Relaxed structures: Sc3ZnC

In Sc3ZnC, a fraction x of the C atoms was replaced by S. Every composition used one cell of 10 atoms with 2 of these sites, and the atoms and the lattice relaxed.

Sc3ZnC (Cmcm), relaxed in vdW-DF3-opt2 (Quantum ESPRESSO):
{"group": "Cmcm", "cell": {"a": 3.317, "b": 11.887, "c": 8.914}, "sites": [["C", "4a", 0, 0, 0], ["Sc", "4c", 0, 0.0462, 0.75], ["Sc", "8f", 0, 0.3753, 0.5479], ["Zn", "4c", 0, 0.254, 0.25]]}

Sc3ZnC (Cmcm), relaxed in r2SCAN+rVV10 (our DFT code):
{"group": "Cmcm", "cell": {"a": 3.338, "b": 11.959, "c": 8.957}, "sites": [["C", "4a", 0, 0, 0], ["Sc", "4c", 0, 0.0454, 0.75], ["Sc", "8f", 0, 0.3759, 0.5469], ["Zn", "4c", 0, 0.2542, 0.25]]}

Sc6Zn2CS (C2/m), relaxed in PBEsol (our DFT code):
{"group": "C2/m", "cell": {"a": 11.665, "b": 3.45, "c": 9.165, "beta": 90.56}, "sites": [["C", "2c", 0, 0, 0.5], ["S", "2a", 0, 0, 0], ["Sc", "4i", 0.0544, 0, 0.2678], ["Sc", "4i", 0.1251, 0.5, 0.5512], ["Sc", "4i", 0.143, 0.5, 0.9388], ["Zn", "4i", 0.2459, 0.5, 0.2526]]}

Sc6Zn2CS (C2/m), relaxed in vdW-DF3-opt2 (Quantum ESPRESSO):
{"group": "C2/m", "cell": {"a": 11.673, "b": 3.467, "c": 9.184, "beta": 90.54}, "sites": [["C", "2c", 0, 0, 0.5], ["S", "2a", 0, 0, 0], ["Sc", "4i", 0.0555, 0, 0.2682], ["Sc", "4i", 0.1256, 0.5, 0.5526], ["Sc", "4i", 0.144, 0.5, 0.9358], ["Zn", "4i", 0.2452, 0.5, 0.2536]]}

Sc6Zn2CS (C2/m), relaxed in r2SCAN+rVV10 (our DFT code):
{"group": "C2/m", "cell": {"a": 11.749, "b": 3.482, "c": 9.22, "beta": 90.49}, "sites": [["C", "2c", 0, 0, 0.5], ["S", "2a", 0, 0, 0], ["Sc", "4i", 0.0549, 0, 0.2682], ["Sc", "4i", 0.1252, 0.5, 0.5519], ["Sc", "4i", 0.1432, 0.5, 0.9375], ["Zn", "4i", 0.2455, 0.5, 0.253]]}

Sc6Zn2CS (C2/m), relaxed in HSE06 (our DFT code):
{"group": "C2/m", "cell": {"a": 11.872, "b": 3.49, "c": 9.273, "beta": 90.66}, "sites": [["C", "2c", 0, 0, 0.5], ["S", "2a", 0, 0, 0], ["Sc", "4i", 0.0508, 0, 0.269], ["Sc", "4i", 0.1244, 0.5, 0.5498], ["Sc", "4i", 0.1423, 0.5, 0.9402], ["Zn", "4i", 0.2445, 0.5, 0.2515]]}
